Relaxed structures: ScAgP2Se6

In a sheet of ScAgP2Se6, one Se atom in 18 was replaced by S, Te or Bi. All runs used one cell of 30 atoms, in which the atoms and the in-plane lattice relaxed.

A sheet of ScAgP2Se6, relaxed in r2SCAN (our DFT code):
30
Lattice="-9.755 5.632 0 0 -11.2641 0 0 0 16.5769" pbc="T T F"
Se -2.094 -7.363 6.537
Se -5.33 -5.769 6.537
Se -8.834 -3.764 6.537
Se -2.331 -3.764 6.537
Se -5.346 -1.731 6.537
Se -8.581 -0.137 6.537
Se -2.078 -0.137 6.537
Se -5.583 1.868 6.537
Se -8.597 3.901 6.537
P 0 -7.509 7.172
P -3.252 -1.877 7.172
P -6.503 3.755 7.172
Sc -3.252 -5.632 8.288
Ag -6.503 -3.755 8.288
Ag 0 -3.755 8.288
Sc -6.503 0 8.288
Sc 0 0 8.288
Ag -3.252 1.877 8.288
P 0 -7.509 9.405
P -3.252 -1.877 9.405
P -6.503 3.755 9.405
Se -0.921 -9.396 10.04
Se -4.409 -7.363 10.04
Se -7.677 -5.769 10.04
Se -1.174 -5.769 10.04
Se -4.172 -3.764 10.04
Se -7.661 -1.731 10.04
Se -1.158 -1.731 10.04
Se -4.425 -0.137 10.04
Se -7.424 1.868 10.04

A sheet of ScAgP2Se6, relaxed in PBEsol (our DFT code):
30
Lattice="-9.6011 5.5432 0 0 -11.0864 0 0 0 16.5769" pbc="T T F"
Se -2.099 -7.257 6.535
Se -5.235 -5.64 6.535
Se -8.668 -3.733 6.535
Se -2.267 -3.733 6.535
Se -5.3 -1.713 6.535
Se -8.435 -0.097 6.535
Se -2.034 -0.097 6.535
Se -5.467 1.81 6.535
Se -8.5 3.83 6.535
P 0 -7.391 7.172
P -3.2 -1.848 7.172
P -6.401 3.695 7.172
Sc -3.2 -5.543 8.288
Ag -6.401 -3.695 8.288
Ag 0 -3.695 8.288
Sc -6.401 0 8.288
Sc 0 0 8.288
Ag -3.2 1.848 8.288
P 0 -7.391 9.405
P -3.2 -1.848 9.405
P -6.401 3.695 9.405
Se -0.933 -9.276 10.042
Se -4.301 -7.257 10.042
Se -7.567 -5.64 10.042
Se -1.166 -5.64 10.042
Se -4.134 -3.733 10.042
Se -7.502 -1.713 10.042
Se -1.101 -1.713 10.042
Se -4.366 -0.097 10.042
Se -7.334 1.81 10.042

A sheet of ScAgP2Se6, relaxed in r2SCAN+SOC (our DFT code):
30
Lattice="-9.7554 5.6323 0 0 -11.2646 0 0 0 16.5769" pbc="T T F"
Se -2.095 -7.364 6.537
Se -5.33 -5.768 6.537
Se -8.834 -3.764 6.537
Se -2.33 -3.764 6.537
Se -5.347 -1.732 6.537
Se -8.582 -0.136 6.537
Se -2.078 -0.136 6.537
Se -5.582 1.868 6.537
Se -8.598 3.9 6.537
P 0 -7.51 7.172
P -3.252 -1.877 7.172
P -6.504 3.755 7.172
Sc -3.252 -5.632 8.288
Ag -6.504 -3.755 8.288
Ag 0 -3.755 8.288
Sc -6.504 0 8.288
Sc 0 0 8.288
Ag -3.252 1.877 8.288
P 0 -7.51 9.405
P -3.252 -1.877 9.405
P -6.504 3.755 9.405
Se -0.921 -9.397 10.04
Se -4.409 -7.364 10.04
Se -7.677 -5.768 10.04
Se -1.173 -5.768 10.04
Se -4.173 -3.764 10.04
Se -7.661 -1.732 10.04
Se -1.157 -1.732 10.04
Se -4.425 -0.136 10.04
Se -7.425 1.868 10.04

A sheet of ScAgP2Se6, relaxed in HSE06 (our DFT code):
30
Lattice="-9.7666 5.6388 0 0 -11.2775 0 0 0 16.5769" pbc="T T F"
Se -2.087 -7.354 6.536
Se -5.326 -5.793 6.536
Se -8.865 -3.769 6.536
Se -2.354 -3.769 6.536
Se -5.342 -1.716 6.536
Se -8.581 -0.154 6.536
Se -2.07 -0.154 6.536
Se -5.61 1.87 6.536
Se -8.598 3.923 6.536
P 0 -7.518 7.179
P -3.256 -1.88 7.179
P -6.511 3.759 7.179
Sc -3.256 -5.639 8.288
Ag -6.511 -3.759 8.288
Ag 0 -3.759 8.288
Sc -6.511 0 8.288
Sc 0 0 8.288
Ag -3.256 1.88 8.288
P 0 -7.518 9.398
P -3.256 -1.88 9.398
P -6.511 3.759 9.398
Se -0.901 -9.408 10.04
Se -4.424 -7.354 10.04
Se -7.697 -5.793 10.04
Se -1.185 -5.793 10.04
Se -4.157 -3.769 10.04
Se -7.68 -1.716 10.04
Se -1.169 -1.716 10.04
Se -4.441 -0.154 10.04
Se -7.413 1.87 10.04

A sheet of ScAgP2Se6, relaxed in HISS (our DFT code):
30
Lattice="-9.7571 5.6332 0 0 -11.2665 0 0 0 16.5769" pbc="T T F"
Se -2.074 -7.35 6.548
Se -5.329 -5.796 6.548
Se -8.859 -3.754 6.548
Se -2.355 -3.754 6.548
Se -5.326 -1.717 6.548
Se -8.581 -0.162 6.548
Se -2.076 -0.162 6.548
Se -5.607 1.879 6.548
Se -8.578 3.916 6.548
P 0 -7.511 7.186
P -3.252 -1.878 7.186
P -6.505 3.755 7.186
Sc -3.252 -5.633 8.288
Ag -6.505 -3.755 8.288
Ag 0 -3.755 8.288
Sc -6.505 0 8.288
Sc 0 0 8.288
Ag -3.252 1.878 8.288
P 0 -7.511 9.391
P -3.252 -1.878 9.391
P -6.505 3.755 9.391
Se -0.898 -9.387 10.029
Se -4.431 -7.35 10.029
Se -7.681 -5.796 10.029
Se -1.176 -5.796 10.029
Se -4.15 -3.754 10.029
Se -7.683 -1.717 10.029
Se -1.179 -1.717 10.029
Se -4.428 -0.162 10.029
Se -7.402 1.879 10.029

A sheet of ScAgP2Se6, relaxed in LDA (CP2K):
30
Lattice="-9.5129 5.4923 0 0 -10.9846 0 0 0 16.5769" pbc="T T F"
Se -2.095 -7.193 6.542
Se -5.182 -5.574 6.542
Se -8.578 -3.71 6.542
Se -2.236 -3.71 6.542
Se -5.266 -1.701 6.542
Se -8.353 -0.082 6.542
Se -2.011 -0.082 6.542
Se -5.407 1.782 6.542
Se -8.437 3.792 6.542
P 0 -7.323 7.176
P -3.171 -1.831 7.176
P -6.342 3.662 7.176
Sc -3.171 -5.492 8.288
Ag -6.342 -3.662 8.288
Ag 0 -3.662 8.288
Sc -6.342 0 8.288
Sc 0 0 8.288
Ag -3.171 1.831 8.288
P 0 -7.323 9.4
P -3.171 -1.831 9.4
P -6.342 3.662 9.4
Se -0.935 -9.202 10.035
Se -4.247 -7.193 10.035
Se -7.502 -5.574 10.035
Se -1.16 -5.574 10.035
Se -4.106 -3.71 10.035
Se -7.418 -1.701 10.035
Se -1.076 -1.701 10.035
Se -4.331 -0.082 10.035
Se -7.277 1.782 10.035

S substituting for Se in a sheet of ScAgP2Se6, 1 in 18, relaxed in r2SCAN (our DFT code):
30
Lattice="-9.7119 5.6038 0 -0.0222 -11.246 0 0 0 16.5769" pbc="T T F"
Se -2.111 -7.355 6.503
Se -8.806 -3.785 6.54
Se -5.335 -1.756 6.548
Se -8.556 -0.151 6.525
Se -2.073 -0.161 6.54
Se -5.557 1.85 6.545
Se -8.548 3.914 6.525
Se -5.302 -5.762 6.563
Se -2.314 -3.787 6.564
P -0.021 -7.499 7.149
P -6.481 -7.499 7.179
P -3.242 -1.901 7.19
Ag -9.651 1.939 8.239
Sc -0.033 -11.237 8.304
Sc -3.22 -5.661 8.317
Ag -6.507 -3.713 8.344
Sc -6.493 -0.018 8.293
Ag -3.23 1.853 8.27
P -6.497 -7.505 9.414
P -0.066 -7.461 9.378
P -3.246 -1.899 9.423
S -1.163 -5.839 9.903
Se -0.967 -9.354 10.034
Se -1.148 -1.751 10.048
Se -7.408 1.854 10.044
Se -4.407 -7.387 10.059
Se -7.663 -5.762 10.052
Se -4.161 -3.788 10.055
Se -7.695 -1.703 10.056
Se -4.421 -0.16 10.053

S substituting for Se in a sheet of ScAgP2Se6, 1 in 18, relaxed in PBEsol (our DFT code):
30
Lattice="-9.5646 5.5042 0 -0.0317 -11.0632 0 0 0 16.5769" pbc="T T F"
Se -2.126 -7.245 6.507
Se -8.66 -3.768 6.546
Se -5.291 -1.751 6.538
Se -8.432 -0.117 6.534
Se -2.036 -0.136 6.534
Se -5.447 1.773 6.547
Se -8.436 3.863 6.489
Se -5.203 -5.638 6.568
Se -2.248 -3.776 6.587
P -6.377 -7.384 7.171
P -0.03 -7.382 7.158
P -3.194 -1.888 7.191
Ag -9.444 2.008 8.205
Ag -3.172 -9.218 8.257
Sc -3.181 -5.592 8.342
Ag -6.447 -3.579 8.346
Sc -6.404 -0.04 8.29
Sc -0.019 -0.011 8.302
P -0.081 -7.348 9.387
P -3.211 -1.879 9.423
P -6.384 3.67 9.405
S -1.17 -5.724 9.926
Se -0.982 -9.248 10.041
Se -7.567 -5.635 10.039
Se -1.104 -1.751 10.048
Se -4.367 -0.121 10.045
Se -7.336 1.784 10.033
Se -4.325 -7.306 10.068
Se -4.152 -3.759 10.054
Se -7.556 -1.688 10.074

S substituting for Se in a sheet of ScAgP2Se6, 1 in 18, relaxed in HSE06 (our DFT code):
30
Lattice="-9.7209 5.6121 0 -0.0231 -11.2642 0 0 0 16.5769" pbc="T T F"
Se -2.105 -7.346 6.506
Se -8.834 -3.791 6.542
Se -8.554 -0.171 6.527
Se -2.066 -0.181 6.539
Se -5.583 1.851 6.545
Se -8.541 3.947 6.518
Se -5.29 -5.79 6.565
Se -2.337 -3.796 6.568
Se -5.332 -1.744 6.551
P -6.484 -7.511 7.185
P -0.022 -7.511 7.159
P -3.247 -1.905 7.198
Ag -9.653 1.964 8.205
Sc -0.034 -11.255 8.302
Sc -3.22 -5.672 8.326
Sc -6.499 -0.019 8.294
Ag -3.234 1.854 8.265
Ag -6.511 -3.722 8.356
P -6.505 -7.52 9.405
P -0.068 -7.478 9.374
P -3.249 -1.902 9.416
S -1.18 -5.874 9.913
Se -0.95 -9.374 10.033
Se -1.157 -1.737 10.045
Se -7.404 1.858 10.036
Se -4.423 -7.387 10.061
Se -7.683 -5.791 10.051
Se -4.148 -3.791 10.058
Se -7.714 -1.689 10.057
Se -4.435 -0.177 10.053

S substituting for Se in a sheet of ScAgP2Se6, 1 in 18, relaxed in HISS (our DFT code):
30
Lattice="-9.7139 5.609 0 -0.0186 -11.2503 0 0 0 16.5769" pbc="T T F"
Se -2.087 -7.338 6.515
Se -8.548 -0.175 6.534
Se -8.529 3.933 6.541
Se -5.295 -5.787 6.576
Se -8.825 -3.771 6.553
Se -2.34 -3.775 6.573
Se -5.316 -1.739 6.563
Se -2.069 -0.183 6.552
Se -5.582 1.866 6.555
P -6.48 -7.499 7.197
P -0.017 -7.5 7.164
P -3.243 -1.897 7.204
Ag -9.673 1.925 8.217
Sc -0.027 -11.238 8.305
Sc -3.214 -5.66 8.321
Sc -6.489 -0.013 8.295
Ag -3.243 1.854 8.261
Ag -6.495 -3.734 8.354
P -6.495 -7.507 9.401
P -0.061 -7.465 9.363
P -3.242 -1.896 9.408
S -1.164 -5.865 9.894
Se -0.945 -9.344 10.019
Se -4.424 -7.373 10.049
Se -7.664 -5.789 10.044
Se -4.135 -3.774 10.046
Se -7.713 -1.687 10.042
Se -1.165 -1.734 10.035
Se -4.421 -0.181 10.043
Se -7.391 1.869 10.028

S substituting for Se in a sheet of ScAgP2Se6, 1 in 18, relaxed in LDA (CP2K):
30
Lattice="-9.4754 5.447 0 -0.0325 -10.9501 0 0 0 16.5769" pbc="T T F"
Se -2.122 -7.173 6.511
Se -5.257 -1.728 6.544
Se -8.343 -0.104 6.53
Se -2.009 -0.114 6.542
Se -8.386 3.806 6.518
Se -5.163 -5.56 6.575
Se -8.569 -3.746 6.551
Se -2.223 -3.746 6.583
Se -5.387 1.75 6.554
P -6.329 -7.307 7.182
P -0.028 -7.306 7.154
P -3.165 -1.863 7.194
Ag -9.375 1.917 8.234
Ag -3.154 -9.129 8.262
Sc -3.156 -5.53 8.332
Ag -6.362 -3.58 8.335
Sc -6.345 -0.034 8.289
Sc -0.022 -0.003 8.31
P -6.356 -7.313 9.408
P -0.076 -7.261 9.373
P -3.178 -1.857 9.417
S -1.15 -5.632 9.895
Se -0.987 -9.148 10.036
Se -7.504 -5.559 10.04
Se -4.116 -3.733 10.049
Se -1.078 -1.737 10.042
Se -4.332 -0.102 10.036
Se -7.266 1.753 10.039
Se -4.267 -7.227 10.061
Se -7.468 -1.676 10.058

Te substituting for Se in a sheet of ScAgP2Se6, 1 in 18, relaxed in r2SCAN (our DFT code):
30
Lattice="-9.828 5.6826 0 0.0335 -11.3074 0 0 0 16.5769" pbc="T T F"
Se -5.367 -5.783 6.507
Se -8.888 -3.729 6.526
Se -2.354 -3.737 6.509
Se -5.361 -1.702 6.519
Se -2.084 -0.106 6.524
Se -5.623 1.9 6.522
Se -8.665 3.901 6.533
Se -2.071 -7.385 6.607
Se -8.632 -0.111 6.568
P -3.266 -1.843 7.146
P -9.797 -1.852 7.22
P -6.568 3.775 7.156
Ag -6.547 -3.807 8.219
Ag -3.251 -9.391 8.317
Sc -3.302 -5.595 8.26
Ag -0.116 -3.895 8.307
Sc -6.519 0.026 8.281
Sc -9.807 5.668 8.253
P -3.258 -1.841 9.38
P -6.554 3.778 9.386
P -9.726 -1.916 9.459
Se -0.833 -9.491 10.048
Se -4.423 -7.338 10.017
Se -7.708 -5.793 10.016
Se -4.195 -3.721 10.02
Se -7.607 -1.779 10.012
Se -1.168 -1.698 10.02
Se -4.429 -0.096 10.02
Se -7.466 1.892 10.018
Te -1.193 -5.712 10.283

Te substituting for Se in a sheet of ScAgP2Se6, 1 in 18, relaxed in PBEsol (our DFT code):
30
Lattice="-9.6579 5.605 0 0.0367 -11.1463 0 0 0 16.5769" pbc="T T F"
Se -5.261 -5.663 6.5
Se -8.693 -3.684 6.517
Se -2.285 -3.694 6.493
Se -5.31 -1.686 6.532
Se -2.036 -0.054 6.528
Se -5.492 1.853 6.521
Se -8.556 3.836 6.535
Se -2.07 -7.294 6.605
Se -8.464 -0.062 6.571
P -3.209 -1.802 7.149
P -9.624 -1.815 7.225
P -6.456 3.725 7.159
Sc -9.586 -5.538 8.246
Sc -3.233 -5.5 8.244
Ag -6.462 -3.818 8.236
Ag -0.163 -3.89 8.275
Sc -6.395 0.042 8.29
Ag -3.268 1.875 8.326
P -3.187 -1.812 9.381
P -6.433 3.725 9.39
P -9.551 -1.885 9.463
Se -0.842 -9.383 10.046
Se -4.289 -7.224 10.014
Se -7.58 -5.676 10.029
Se -4.134 -3.695 10.02
Se -7.426 -1.758 10.008
Se -1.089 -1.676 10.011
Se -4.355 -0.063 10.037
Se -7.373 1.846 10.019
Te -1.192 -5.6 10.282

Te substituting for Se in a sheet of ScAgP2Se6, 1 in 18, relaxed in HSE06 (our DFT code):
30
Lattice="-9.8405 5.6859 0 0.032 -11.3165 0 0 0 16.5769" pbc="T T F"
Se -5.369 -5.806 6.507
Se -8.924 -3.736 6.525
Se -2.378 -3.743 6.509
Se -5.357 -1.686 6.517
Se -2.077 -0.125 6.524
Se -5.649 1.898 6.524
Se -8.666 3.92 6.531
Se -2.066 -7.377 6.607
Se -8.637 -0.13 6.569
P -9.811 -1.857 7.228
P -3.27 -1.847 7.154
P -6.576 3.776 7.163
Ag -6.565 -3.801 8.206
Ag -3.248 -9.393 8.331
Sc -3.31 -5.601 8.257
Ag -0.105 -3.881 8.309
Sc -6.531 0.024 8.281
Sc -9.822 5.669 8.254
P -3.264 -1.845 9.374
P -6.563 3.781 9.381
P -9.74 -1.918 9.452
Se -4.44 -7.325 10.017
Se -7.73 -5.815 10.014
Se -4.179 -3.729 10.021
Se -7.628 -1.765 10.013
Se -1.18 -1.685 10.021
Se -4.446 -0.116 10.019
Se -7.45 1.89 10.025
Se -0.811 -9.501 10.052
Te -1.206 -5.732 10.271

Te substituting for Se in a sheet of ScAgP2Se6, 1 in 18, relaxed in HISS (our DFT code):
30
Lattice="-9.8306 5.6811 0 0.0324 -11.3063 0 0 0 16.5769" pbc="T T F"
Se -5.371 -5.813 6.517
Se -8.923 -3.726 6.537
Se -2.379 -3.73 6.524
Se -5.342 -1.685 6.526
Se -2.085 -0.136 6.536
Se -5.647 1.905 6.537
Se -8.648 3.913 6.543
Se -2.055 -7.374 6.619
Se -8.637 -0.143 6.578
P -9.804 -1.858 7.235
P -3.268 -1.848 7.163
P -6.569 3.77 7.171
Ag -6.548 -3.781 8.188
Ag -3.227 -9.387 8.346
Sc -3.309 -5.598 8.26
Ag -0.068 -3.847 8.313
Sc -6.529 0.022 8.28
Sc -9.817 5.661 8.257
P -9.732 -1.915 9.441
P -3.267 -1.846 9.366
P -6.559 3.778 9.372
Se -0.809 -9.481 10.041
Se -4.45 -7.324 10.006
Se -7.714 -5.816 10
Se -4.181 -3.716 10.007
Se -7.633 -1.769 10.001
Se -1.197 -1.688 10.013
Se -4.438 -0.125 10.006
Se -7.44 1.9 10.015
Te -1.191 -5.731 10.256

Te substituting for Se in a sheet of ScAgP2Se6, 1 in 18, relaxed in LDA (CP2K):
30
Lattice="-9.5727 5.5512 0 0.0386 -11.0355 0 0 0 16.5769" pbc="T T F"
Se -5.205 -5.595 6.509
Se -8.607 -3.662 6.525
Se -2.255 -3.678 6.508
Se -5.28 -1.679 6.539
Se -2.016 -0.045 6.536
Se -5.432 1.816 6.529
Se -8.491 3.793 6.533
Se -2.065 -7.222 6.607
Se -8.386 -0.045 6.583
P -9.538 -1.796 7.228
P -3.183 -1.793 7.155
P -6.395 3.683 7.163
Sc -9.501 -5.492 8.243
Ag -6.392 -3.751 8.23
Sc -3.205 -5.453 8.252
Ag -0.12 -3.76 8.274
Sc -6.34 0.034 8.292
Ag -3.226 1.867 8.321
P -3.166 -1.796 9.38
P -6.38 3.685 9.386
P -9.469 -1.869 9.455
Se -0.85 -9.308 10.031
Se -4.239 -7.163 10.012
Se -7.517 -5.604 10.016
Se -4.117 -3.673 10.015
Se -7.35 -1.746 10.006
Se -1.071 -1.663 10.011
Se -4.323 -0.047 10.031
Se -7.322 1.812 10.01
Te -1.183 -5.528 10.274

Bi substituting for Se in a sheet of ScAgP2Se6, 1 in 18, relaxed in r2SCAN (our DFT code):
30
Lattice="-9.8028 5.7801 0 0.1305 -11.3345 0 0 0 16.5769" pbc="T T F"
Se -5.34 -5.763 6.47
Se -8.813 -3.686 6.529
Se -2.279 -3.685 6.471
Se -5.302 -1.66 6.48
Se -8.536 -0.096 6.521
Se -2.029 -0.074 6.538
Se -5.604 1.96 6.533
Se -2.001 -7.411 6.588
Se -8.691 3.934 6.61
P -3.22 -1.806 7.136
P 0.087 -7.584 7.247
P -6.565 3.814 7.187
Sc -3.229 -5.542 8.161
Ag -6.538 -3.745 8.179
Ag -3.059 -9.397 8.344
Sc -9.64 -5.558 8.311
Ag 0.022 -3.916 8.253
Sc -6.472 0.053 8.261
P -3.244 -1.826 9.373
P -6.52 3.833 9.421
P -9.653 -1.793 9.489
Se -4.225 -7.307 10.003
Se -4.181 -3.714 9.975
Se -7.502 -1.746 9.98
Se -4.385 -0.062 10.004
Se -7.516 1.935 9.992
Se -0.75 -9.496 10.081
Se -7.559 -5.758 10.057
Se -1.172 -1.704 10.067
Bi -1.171 -5.516 10.392

Bi substituting for Se in a sheet of ScAgP2Se6, 1 in 18, relaxed in PBEsol (our DFT code):
30
Lattice="-9.6023 5.7368 0 0.1582 -11.1979 0 0 0 16.5769" pbc="T T F"
Se -2.189 -3.624 6.441
Se -5.214 -5.637 6.46
Se -8.585 -3.642 6.534
Se -5.237 -1.627 6.505
Se -8.31 -0.076 6.475
Se -5.45 1.944 6.545
Se -1.993 -7.342 6.575
Se -1.953 -0.021 6.551
Se -8.563 3.907 6.641
P -3.149 -1.757 7.149
P -6.433 3.79 7.215
P 0.091 -7.499 7.25
Sc -3.129 -5.438 8.112
Ag -9.543 1.762 8.108
Ag -6.429 -3.747 8.223
Sc -9.393 -5.442 8.344
Sc -6.338 0.097 8.275
Ag -3.149 1.839 8.34
P -3.161 -1.792 9.386
P -6.202 -7.395 9.451
P -9.457 -1.729 9.496
Se -4 -7.177 9.987
Se -4.089 -3.703 9.967
Se -7.3 -1.711 9.976
Se -4.311 -0.028 10.031
Se -7.444 1.912 9.975
Se -0.758 -9.393 10.09
Se -7.36 -5.633 10.093
Se -1.1 -1.666 10.103
Bi -1.117 -5.353 10.357

Bi substituting for Se in a sheet of ScAgP2Se6, 1 in 18, relaxed in r2SCAN+SOC (our DFT code):
30
Lattice="-9.8238 5.76 0 0.1092 -11.3315 0 0 0 16.5769" pbc="T T F"
Se -5.354 -5.773 6.478
Se -8.854 -3.699 6.515
Se -2.306 -3.709 6.488
Se -5.322 -1.672 6.485
Se -8.576 -0.099 6.544
Se -2.042 -0.088 6.528
Se -5.614 1.942 6.534
Se -2.02 -7.405 6.616
Se -8.691 3.935 6.579
P -3.236 -1.817 7.133
P -6.574 3.799 7.179
P -9.747 -1.821 7.257
Sc -3.276 -5.559 8.194
Ag 0.001 -3.883 8.215
Ag -6.576 -3.773 8.165
Sc -9.685 -5.581 8.291
Sc -6.491 0.041 8.27
Ag -3.06 -9.392 8.368
P -3.254 -1.828 9.369
P -6.542 3.814 9.414
P -9.673 -1.819 9.492
Se -4.285 -7.317 10.015
Se -7.608 -5.774 10.043
Se -4.205 -3.708 9.982
Se -7.52 -1.778 9.975
Se -1.173 -1.713 10.044
Se -4.391 -0.061 10
Se -7.525 1.92 9.995
Se -0.751 -9.507 10.075
Bi -1.19 -5.491 10.41

Bi substituting for Se in a sheet of ScAgP2Se6, 1 in 18, relaxed in HSE06 (our DFT code):
30
Lattice="-9.8219 5.7862 0 0.1351 -11.3389 0 0 0 16.5769" pbc="T T F"
Se -5.334 -5.778 6.47
Se -8.854 -3.686 6.534
Se -2.314 -3.685 6.461
Se -5.304 -1.634 6.48
Se -8.544 -0.11 6.532
Se -2.023 -0.089 6.542
Se -5.641 1.961 6.531
Se -1.993 -7.405 6.599
Se -8.696 3.963 6.602
P -3.227 -1.806 7.142
P -6.581 3.819 7.19
P 0.089 -7.591 7.263
Sc -3.234 -5.543 8.164
Ag 0.031 -3.91 8.209
Ag -6.545 -3.729 8.151
Sc -9.659 -5.562 8.315
Sc -6.482 0.059 8.267
Ag -3.034 -9.399 8.375
P -3.25 -1.831 9.365
P -6.539 3.839 9.41
P -9.664 -1.789 9.489
Se -4.249 -7.293 10.001
Se -4.174 -3.717 9.975
Se -7.519 -1.73 9.983
Se -4.398 -0.08 10.006
Se -7.505 1.942 10
Se -0.719 -9.503 10.092
Se -7.58 -5.77 10.055
Se -1.183 -1.706 10.06
Bi -1.176 -5.528 10.39

Bi substituting for Se in a sheet of ScAgP2Se6, 1 in 18, relaxed in LDA (CP2K):
30
Lattice="-9.524 5.6654 0 0.1405 -11.0862 0 0 0 16.5769" pbc="T T F"
Se -5.163 -5.581 6.478
Se -8.519 -3.624 6.529
Se -2.164 -3.623 6.474
Se -5.21 -1.632 6.507
Se -8.253 -0.057 6.493
Se -5.394 1.896 6.549
Se -2.001 -7.258 6.583
Se -1.94 -0.02 6.552
Se -8.499 3.862 6.629
P 0.082 -7.415 7.248
P -3.128 -1.752 7.157
P -6.375 3.74 7.214
Sc -3.114 -5.398 8.15
Ag 0.044 -3.875 8.152
Ag -6.369 -3.712 8.206
Sc -9.335 -5.401 8.329
Sc -6.29 0.077 8.272
Ag -3.127 1.846 8.323
P -3.143 -1.779 9.384
P -6.318 3.751 9.441
P -9.384 -1.732 9.484
Se -3.989 -7.135 9.993
Se -4.085 -3.674 9.971
Se -7.235 -1.714 9.967
Se -4.28 -0.011 10.017
Se -7.394 1.866 9.964
Se -0.776 -9.314 10.072
Se -7.33 -5.574 10.074
Se -1.079 -1.652 10.081
Bi -1.124 -5.33 10.357
